Relaxed structures: BeCdPb2As4

A uniaxial stress strained BeCdPb2As4 along [110]. Positive strain is tensile. The atoms and the rest of the lattice relaxed, so that the only stress is the imposed one.

BeCdPb2As4 (I-4), relaxed in PBEsol (GPAW):
{"group": "I-4", "cell": {"a": 5.884, "c": 12.014}, "sites": [["As", "8g", 0.2086, 0.2229, 0.1148], ["Be", "2a", 0, 0, 0], ["Cd", "2c", 0, 0.5, 0.25], ["Pb", "2b", 0, 0, 0.5], ["Pb", "2d", 0, 0.5, 0.75]]}

BeCdPb2As4 (I-4), -1.2% uniaxial strain along [110], relaxed in r2SCAN (VASP):
{"group": "C2", "cell": {"a": 8.283, "b": 12.148, "c": 5.894, "beta": 134.64}, "sites": [["As", "4c", 0.2104, 0.1151, 0.9885], ["As", "4c", 0.2227, 0.8859, 0.4328], ["Be", "2a", 0, 0.9998, 0], ["Cd", "2b", 0, 0.2491, 0.5], ["Pb", "2a", 0, 0.4995, 0], ["Pb", "2b", 0, 0.7497, 0.5]]}

BeCdPb2As4 (I-4), -1.2% uniaxial strain along [110], relaxed in PBEsol (GPAW):
{"group": "C2", "cell": {"a": 8.221, "b": 12.086, "c": 5.85, "beta": 134.62}, "sites": [["As", "4c", 0.2081, 0.1143, 0.4315], ["As", "4c", 0.2221, 0.8846, 0.0142], ["Be", "2a", 0, 0.0005, 0], ["Cd", "2b", 0, 0.2509, 0.5], ["Pb", "2a", 0, 0.5004, 0], ["Pb", "2b", 0, 0.7504, 0.5]]}

BeCdPb2As4 (I-4), -2.4% uniaxial strain along [110], relaxed in r2SCAN (VASP):
{"group": "C2", "cell": {"a": 8.182, "b": 12.217, "c": 5.86, "beta": 134.27}, "sites": [["As", "4c", 0.21, 0.1156, 0.9888], ["As", "4c", 0.2231, 0.8864, 0.4325], ["Be", "2a", 0, 0.9995, 0], ["Cd", "2b", 0, 0.2481, 0.5], ["Pb", "2a", 0, 0.499, 0], ["Pb", "2b", 0, 0.7494, 0.5]]}

BeCdPb2As4 (I-4), -2.4% uniaxial strain along [110], relaxed in PBEsol (GPAW):
{"group": "C2", "cell": {"a": 8.121, "b": 12.158, "c": 5.817, "beta": 134.24}, "sites": [["As", "4c", 0.2075, 0.1137, 0.4313], ["As", "4c", 0.2214, 0.8841, 0.014], ["Be", "2a", 0, 0.001, 0], ["Cd", "2b", 0, 0.2519, 0.5], ["Pb", "2a", 0, 0.5008, 0], ["Pb", "2b", 0, 0.7507, 0.5]]}

BeCdPb2As4 (I-4), -3.6% uniaxial strain along [110], relaxed in r2SCAN (VASP):
{"group": "C2", "cell": {"a": 8.082, "b": 12.286, "c": 5.827, "beta": 133.88}, "sites": [["As", "4c", 0.2097, 0.1161, 0.9891], ["As", "4c", 0.2235, 0.8869, 0.4319], ["Be", "2a", 0, 0.9994, 0], ["Cd", "2b", 0, 0.2471, 0.5], ["Pb", "2a", 0, 0.4984, 0], ["Pb", "2b", 0, 0.7492, 0.5]]}

BeCdPb2As4 (I-4), -3.6% uniaxial strain along [110], relaxed in PBEsol (GPAW):
{"group": "C2", "cell": {"a": 8.021, "b": 12.229, "c": 5.786, "beta": 133.86}, "sites": [["As", "4c", 0.2066, 0.1132, 0.4312], ["As", "4c", 0.2203, 0.8835, 0.0136], ["Be", "2a", 0, 0.0015, 0], ["Cd", "2b", 0, 0.253, 0.5], ["Pb", "2a", 0, 0.5011, 0], ["Pb", "2b", 0, 0.7509, 0.5]]}

BeCdPb2As4 (I-4), -3.6% uniaxial strain along [110], other dimensions held, relaxed in r2SCAN (VASP):
{"group": "C2", "cell": {"a": 8.082, "b": 12.075, "c": 5.822, "beta": 133.95}, "sites": [["As", "4c", 0.2088, 0.1129, 0.4319], ["As", "4c", 0.2205, 0.8841, 0.0109], ["Be", "2a", 0, 0.0007, 0], ["Cd", "2b", 0, 0.2528, 0.5], ["Pb", "2a", 0, 0.5016, 0], ["Pb", "2b", 0, 0.7509, 0.5]]}

BeCdPb2As4 (I-4), -3.6% uniaxial strain along [110], other dimensions held, relaxed in PBEsol (GPAW):
{"group": "C2", "cell": {"a": 8.021, "b": 12.016, "c": 5.779, "beta": 133.95}, "sites": [["As", "4c", 0.2068, 0.113, 0.431], ["As", "4c", 0.2203, 0.8837, 0.0135], ["Be", "2a", 0, 0.0015, 0], ["Cd", "2b", 0, 0.2528, 0.5], ["Pb", "2a", 0, 0.5012, 0], ["Pb", "2b", 0, 0.7509, 0.5]]}
